Ni2Fe2Co2Pd (Pm)

This crystal was modelled from Mn2Fe2Co3 (R3m; itself made from Fe by substitution) by replacing Mn by Ni, then replacing 33.3% of the Co by Pd in an ordered pattern.

Method
Structure relaxed by PBEsol in our DFT code. Also run on that structure: the hybrid HSE06 (our DFT code). Relaxed separately: the machine-learned potential SevenNet-l3i5.

Computing times, on virtual CPUs of a shared AMD EPYC server
Method | k-points | One run
PBEsol (our DFT code) | 13×8×2 | 2.6 min on 6 CPUs
r2SCAN (VASP) | 13×8×2 | not given
HSE06 (our DFT code) | 12×8×2 | 7.8 min on 16 CPUs
SevenNet-l3i5 | n/a | under 1 s on 1 CPU
PBEsol+DMFT (w2dynamics) | 14×8×2 | not given
One run is the wall time to compute the 14-atom cell from scratch, at fixed geometry with those k-points, plus any analysis of its bands, orbitals and charges, which differs between methods. DMFT's k-points and times are for primitive cells, which can have fewer atoms, and one run covers its bands and all the iterations of its loop.

HSE06 tends to make a metal's bands too wide and its moments too large, so a GGA is often nearer to measurement. The spins were started parallel, and another order may lie lower.

Structure
data_Ni2Fe2Co2Pd
_symmetry_space_group_name_H-M 'Pm'
_symmetry_Int_Tables_number 6
_cell_length_a 4.366
_cell_length_b 2.539
_cell_length_c 14.446
_cell_angle_alpha 90
_cell_angle_beta 96.24
_cell_angle_gamma 90
loop_
_atom_site_label
_atom_site_fract_x
_atom_site_fract_y
_atom_site_fract_z
Ni1 0.9935 0 0.9951
Ni2 0.5091 0.5 0.9988
Ni3 0.7846 0.5 0.8573
Ni4 0.288 0 0.8595
Fe1 0.6344 0.5 0.4254
Fe2 0.1388 0 0.4248
Fe3 0.5664 0 0.7191
Fe4 0.0769 0.5 0.722
Pd1 0.2147 0.5 0.1408
Co1 0.715 0 0.1431
Co2 0.4402 0 0.2864
Co3 0.927 0.5 0.2837
Co4 0.3546 0.5 0.5708
Pd2 0.8566 0 0.5732

Properties
Property | Method and value
Formation energy (eV/atom) | PBEsol gives 0.070, SevenNet-l3i5 gives 0.068
Spin moment per atom (μB) | PBEsol gives 1.45, HSE06 gives 1.72
Volume per atom (Å³) | PBEsol gives 11.37, SevenNet-l3i5 gives 11.97
Bulk modulus (GPa) | SevenNet-l3i5 gives 114

It has no band gap in PBEsol, and the states at the Fermi level are mainly Co d, Ni d and Fe d. It has none in HSE06 either. The force field EAM disagrees on the bulk modulus, giving 155 GPa. Dynamical mean-field theory (PBEsol+DMFT in w2dynamics; U = 7.3 eV and J = 0.88 eV on Co d; U = 6.6 eV and J = 0.82 eV on Fe d; U = 8.5 eV and J = 0.93 eV on Ni d; U = 5.1 eV and J = 0.7 eV on Pd d) describes the paramagnet at 600 K. Such results depend on U and J. The paramagnet is a metal whose carriers scatter off the localised d electrons of Fe, so no mass enhancement is given. It has unscreened d moments of up to 2.1 μB.

Stability
At 0 K, SevenNet-l3i5 finds no imaginary vibration at the zone centre. In PBEsol it is unstable against its elements.